Sn3SSeTe (P3m1)

Sn3SSeTe was derived from Pb3SSeTe (P3m1; itself made from PbS by substitution) by replacing Pb by Sn.

Structure relaxed by PBEsol in a DFT program. Relaxed separately: the machine-learned potential SevenNet-l3i5 and r2SCAN+rVV10.

Computing times, on virtual CPUs of a shared Intel Xeon (Granite Rapids) server
Method | k-points | One run
PBEsol | 7×7×2 | 44 s on 1 CPU
r2SCAN+rVV10 | 7×7×2 | 37 s on 1 CPU
SevenNet-l3i5 | n/a | under 1 s on 1 CPU
One run is the wall time to compute the 6-atom cell from scratch, at fixed geometry with those k-points, plus any analysis of its bands, orbitals and charges, which differs between methods.

Spin-orbit coupling is left out of the properties listed below, though the crystal holds Te. The formation energy's elemental references include the S8 molecule.

Band gap (eV): r2SCAN+rVV10 gives 0.36
Formation energy (eV/atom): PBEsol gives −0.394, SevenNet-l3i5 gives −0.372, r2SCAN+rVV10 gives −0.392
Volume per atom (Å³): PBEsol gives 26.82, SevenNet-l3i5 gives 28.62, r2SCAN+rVV10 gives 27.65
Bulk modulus (GPa): PBEsol gives 54, SevenNet-l3i5 gives 34, r2SCAN+rVV10 gives 39
Shear modulus (GPa): SevenNet-l3i5 gives 14, r2SCAN+rVV10 gives 18
Debye temperature from elasticity (K): SevenNet-l3i5 gives 167, r2SCAN+rVV10 gives 190
Highest TO phonon at Γ (cm⁻¹): PBEsol gives 191, SevenNet-l3i5 gives 189, r2SCAN+rVV10 gives 196

The polar vibrations of monochalcogenides of Ge, Sn or Pb are sensitive to the pseudopotential, the basis and, with a narrow gap or none, the k-mesh. Under one functional, two programs can differ on them by tens of cm⁻¹, and even on whether the cell is stable, so a difference between methods needn't come from the functional. At 0 K, PBEsol finds no imaginary vibration at the zone centre.

{"space_group": "P3m1 (No. 156)", "abc_angstrom": [4.24, 4.24, 10.336], "angles": [90, 90, 120], "sites": [["S", "1b", 0.3333, 0.6667, 0.8254], ["Se", "1a", 0, 0, 0.5119], ["Te", "1c", 0.6667, 0.3333, 0.1611], ["Sn", "1a", 0, 0, 0.9758], ["Sn", "1c", 0.6667, 0.3333, 0.6769], ["Sn", "1b", 0.3333, 0.6667, 0.3489]]}